Crystal record: Gd5In2Bi6 (P2/m)

The starting structure is that of Sr5In2Bi6 (Pbam), with Sr replaced by Gd.

VASP relaxed the atoms and the lattice in PBE+U, with PBE PAW potentials (In_d, Gd, Bi), a 520 eV cutoff, Gaussian smearing of 0.1 eV, U = 6 eV on Gd f and 3×1×6 k-points along the computed cell's own vectors. The spins are collinear and spin–orbit coupling is left out, so no moment has an orbital part. An atom's moment is the part within a sphere round it, so the atoms' moments needn't add up to the cell's. In a test, a search of spin orders like the one below ended with antiparallel spins for three in four known antiferromagnets, and with parallel ones for seven in eight ferromagnets.

Computing times, on virtual CPUs of a shared server
Method | k-points | Work | Runs | Total CPU time
PBE+U (VASP) | 3×1×6 | 1 cell of 26 atoms, relaxed | 9 | 56 h
A total includes any relaxation, mostly from another method's geometry, and further runs for band edges, spin states, other properties or references, whose cells and meshes can differ.

The relaxed crystal lies within 0.1 Å of the higher symmetry Pbam. In a test of crystals so near a higher symmetry, about one in twenty had stopped over 1 meV per atom short of its minimum. The PBE+U formation energy is against the pure elements, each relaxed by the same method, and has no fitted corrections. In a test on known compounds, such values lay typically 0.05 eV per atom from measured enthalpies, and over 0.18 in one case of ten. It doesn't show whether the crystal is stable against other compounds.

Net spin moment of the 26-atom cell: PBE+U gives 58.61 μB
Formation energy: PBE+U gives −0.562 eV/atom
Volume: PBE+U gives 30.76 Å³ per atom

In PBE+U the state given has antiparallel spins that don't cancel, and no gap or one of under 0.1 eV. Its spins started with sizes of 7 μB on Gd. The crystal was first relaxed from a start with parallel spins, and two other patterns of signs were then tried at that geometry. The lower lay 3 meV per atom of Gd below the first state, so it was relaxed in its turn and is the one given. The first had parallel spins, with a net moment of 72.83 μB for this cell. So small a difference leaves the true order open. The relaxation kept the symmetry of the atoms and their starting spins. Any distortions of under 0.02 Å were then averaged out. The crystal started in the space group Pbam and ended in P2/m. That change may belong to this one state at 0 K, and need not be seen in a sample.

The crystal is monoclinic, P2/m (No. 10), with a = 8.058 Å, b = 4.437 Å, c = 22.369 Å, β = 90.1°. These and the sites are of the conventional cell, and the computed one has 26 atoms.

Element | Site | Position | Spin moment in PBE+U (μB)
In | 2m | 0.1697, 0, 0.1219 | 0.00
In | 2m | 0.3296, 0, 0.6221 | 0.00
Gd | 1b | 0, 1/2, 0 | 6.91
Gd | 2n | 0.2350, 1/2, 0.2293 | 6.97
Gd | 2n | 0.0076, 1/2, 0.4136 | 7.00
Gd | 2n | 0.2646, 1/2, 0.7293 | 6.97
Gd | 2n | 0.5082, 1/2, 0.0864 | 6.99
Gd | 1h | 1/2, 1/2, 1/2 | −6.95
Bi | 2n | 0.4049, 1/2, 0.3597 | 0.00
Bi | 2m | 0.7144, 0, 0.0064 | −0.07
Bi | 2m | 0.2147, 0, 0.4936 | −0.02
Bi | 2m | 0.0479, 0, 0.3087 | −0.08
Bi | 2n | 0.0954, 1/2, 0.8596 | −0.04
Bi | 2m | 0.5466, 0, 0.1915 | −0.08